Relaxed structures: InAlSb2

Biaxial strain was applied to InAlSb2 in the (0001) plane. Positive strain is tensile. Indices refer to the conventional cell of the ordered crystal (R3m). On the cubic axes of the simpler crystal in which Al and In aren't told apart, (0001) is of the type {111}. The atoms and the rest of the lattice relaxed, so that the only stress is the imposed one.

InAlSb2 (R3m), -1.5% biaxial strain in the (0001) plane, relaxed in r2SCAN (VASP):
{"group": "R3m", "cell": {"a": 4.434, "c": 22.246}, "sites": [["Al", "3a", 0, 0, 0.4996], ["In", "3a", 0, 0, 0.0008], ["Sb", "3a", 0, 0, 0.128], ["Sb", "3a", 0, 0, 0.6194]]}

InAlSb2 (R3m), -1.5% biaxial strain in the (0001) plane, relaxed in PBEsol (Quantum ESPRESSO):
{"group": "R3m", "cell": {"a": 4.409, "c": 22.119}, "sites": [["Al", "3a", 0, 0, 0.5005], ["In", "3a", 0, 0, 0.9991], ["Sb", "3a", 0, 0, 0.3806], ["Sb", "3a", 0, 0, 0.872]]}

InAlSb2 (R3m), -1.5% biaxial strain in the (0001) plane, relaxed in LDA (SIESTA):
{"group": "R3m", "cell": {"a": 4.39, "c": 22.025}, "sites": [["Al", "3a", 0, 0, 0.5006], ["In", "3a", 0, 0, 0.999], ["Sb", "3a", 0, 0, 0.3805], ["Sb", "3a", 0, 0, 0.8721]]}

InAlSb2 (R3m), -0.75% biaxial strain in the (0001) plane, relaxed in r2SCAN (VASP):
{"group": "R3m", "cell": {"a": 4.468, "c": 22.155}, "sites": [["Al", "3a", 0, 0, 0.5007], ["In", "3a", 0, 0, 0.9996], ["Sb", "3a", 0, 0, 0.3802], ["Sb", "3a", 0, 0, 0.8717]]}

InAlSb2 (R3m), -0.75% biaxial strain in the (0001) plane, relaxed in LDA (SIESTA):
{"group": "R3m", "cell": {"a": 4.424, "c": 21.925}, "sites": [["Al", "3a", 0, 0, 0.4991], ["In", "3a", 0, 0, 0.0006], ["Sb", "3a", 0, 0, 0.1282], ["Sb", "3a", 0, 0, 0.6199]]}

InAlSb2 (R3m), +0.75% biaxial strain in the (0001) plane, relaxed in r2SCAN (VASP):
{"group": "R3m", "cell": {"a": 4.535, "c": 21.979}, "sites": [["Al", "3a", 0, 0, 0.5011], ["In", "3a", 0, 0, 0.0003], ["Sb", "3a", 0, 0, 0.3796], ["Sb", "3a", 0, 0, 0.8712]]}

InAlSb2 (R3m), +0.75% biaxial strain in the (0001) plane, relaxed in LDA (SIESTA):
{"group": "R3m", "cell": {"a": 4.491, "c": 21.73}, "sites": [["Al", "3a", 0, 0, 0.4986], ["In", "3a", 0, 0, 0.9998], ["Sb", "3a", 0, 0, 0.1288], ["Sb", "3a", 0, 0, 0.6206]]}

InAlSb2 (R3m), +1.5% biaxial strain in the (0001) plane, relaxed in r2SCAN (VASP):
{"group": "R3m", "cell": {"a": 4.569, "c": 21.892}, "sites": [["Al", "3a", 0, 0, 0.5013], ["In", "3a", 0, 0, 0.0007], ["Sb", "3a", 0, 0, 0.3793], ["Sb", "3a", 0, 0, 0.8709]]}

InAlSb2 (R3m), +1.5% biaxial strain in the (0001) plane, relaxed in LDA (SIESTA):
{"group": "R3m", "cell": {"a": 4.524, "c": 21.636}, "sites": [["Al", "3a", 0, 0, 0.4984], ["In", "3a", 0, 0, 0.9994], ["Sb", "3a", 0, 0, 0.1291], ["Sb", "3a", 0, 0, 0.6209]]}

InAlSb2 (R3m), +1.5% biaxial strain in the (0001) plane, other dimensions held, relaxed in r2SCAN (VASP):
{"group": "R3m", "cell": {"a": 4.569, "c": 22.068}, "sites": [["Al", "3a", 0, 0, 0.5011], ["In", "3a", 0, 0, 0.0005], ["Sb", "3a", 0, 0, 0.3795], ["Sb", "3a", 0, 0, 0.8712]]}

InAlSb2 (R3m), +1.5% biaxial strain in the (0001) plane, other dimensions held, relaxed in LDA (SIESTA):
{"group": "R3m", "cell": {"a": 4.524, "c": 21.828}, "sites": [["Al", "3a", 0, 0, 0.4987], ["In", "3a", 0, 0, 0.9996], ["Sb", "3a", 0, 0, 0.1288], ["Sb", "3a", 0, 0, 0.6207]]}
